Relaxed structures from a DFT study of N on Te's site in As2Te3 (C2/m)

They can include metastable forms and reference structures, such as a clean host or a free molecule. Learned potentials proposed many of the starting structures, and made any amorphous part.

A periodic cell (20 As, 1 N and 29 Te atoms, net moment 1 μB), relaxed in DD-RSH-CAM:
50
Lattice="-0.8559 0 9.9521 7.3066 -10.0542 0.0239 7.3066 10.0542 0.0239" pbc="T T T"
Te 5.298 1.81 0.172
Te 5.579 -2.195 0.302
Te 5.448 -6.288 0.377
Te 5.381 6.06 0.394
Te 12.656 -0.061 0.486
As 10.088 -3.962 1.347
As 3.162 -2.307 1.442
As 10.127 -0.058 1.45
As 9.978 3.822 1.421
As 2.854 1.836 1.614
Te 7.371 -4.162 2.527
Te 7.308 -0.129 2.542
Te 7.419 3.896 2.564
Te 7.573 -8.135 3.031
Te 7.661 8.097 3.061
Te 3.808 -4.09 3.339
Te 3.673 3.938 3.259
Te 10.722 -2.172 3.393
Te 10.702 1.878 3.47
Te 4.007 -0.131 3.588
As 8.173 -2.149 4.067
As 8.149 1.902 4.098
As 8.527 -6.027 4.29
As 1.475 -0.045 4.538
As 8.807 6.331 4.652
As 5.048 -1.842 5.497
As 5.219 2.008 5.739
As 5.487 -6.111 5.825
As 12.802 -0.08 5.802
As 5.533 5.959 5.776
Te 2.585 -2.095 6.52
Te 10.293 -0.117 6.497
Te 2.647 2.186 6.47
Te 10.323 -4.02 6.557
Te 10.287 3.901 6.588
Te 6.39 -4.03 7.197
Te 5.902 -0.037 7.238
Te 6.374 3.944 7.294
Te 6.424 7.997 7.349
Te 6.382 -8.196 7.373
As 3.661 4.253 8.528
As 10.942 -1.977 8.566
As 10.936 1.907 8.574
As 3.897 -4.297 8.692
As 2.221 0.929 8.975
Te 8.267 -5.892 9.17
Te 8.391 -2.035 9.504
Te 8.382 1.897 9.553
Te 8.545 5.95 9.653
N 1.224 2.228 9.903

A periodic cell (20 As and 30 Te atoms), relaxed in DD-RSH-CAM:
50
Lattice="-0.8559 0 9.9521 7.3066 -10.0542 0.0239 7.3066 10.0542 0.0239" pbc="T T T"
Te 5.343 -6.04 0.324
Te 5.373 -2.017 0.309
Te 5.375 2.019 0.31
Te 5.343 6.042 0.324
Te 12.649 0 0.368
As 10.133 -4.024 1.44
As 2.872 -2.018 1.403
As 10.118 -0.001 1.444
As 2.874 2.02 1.403
As 10.134 4.024 1.442
Te 7.579 -8.052 2.846
Te 7.58 8.052 2.847
Te 7.549 -4.027 2.855
Te 7.545 0 2.869
Te 7.551 4.026 2.857
Te 3.749 -4.031 3.371
Te 11.047 -2.008 3.401
Te 3.793 0 3.366
Te 11.049 2.006 3.401
Te 3.746 4.03 3.37
As 8.606 -6.045 4.315
As 8.611 -2.018 4.33
As 1.349 0 4.294
As 8.614 2.016 4.331
As 8.609 6.043 4.317
As 5.043 -6.056 5.685
As 5.034 -2.012 5.662
As 12.348 0.001 5.717
As 5.036 2.014 5.663
As 5.045 6.058 5.685
Te 9.914 -4.022 6.648
Te 2.604 -2.006 6.625
Te 9.907 0 6.644
Te 2.605 2.007 6.624
Te 9.913 4.022 6.649
Te 6.095 -4.029 7.137
Te 6.113 0 7.115
Te 6.097 4.03 7.137
Te 6.1 -8.05 7.173
Te 6.1 8.051 7.173
As 3.533 -4.035 8.56
As 10.828 -2.004 8.612
As 3.545 0.001 8.562
As 10.829 2.005 8.614
As 3.534 4.037 8.56
Te 8.329 -6.036 9.7
Te 8.305 -2.011 9.702
Te 1.035 -0.001 9.668
Te 8.306 2.009 9.703
Te 8.328 6.034 9.702
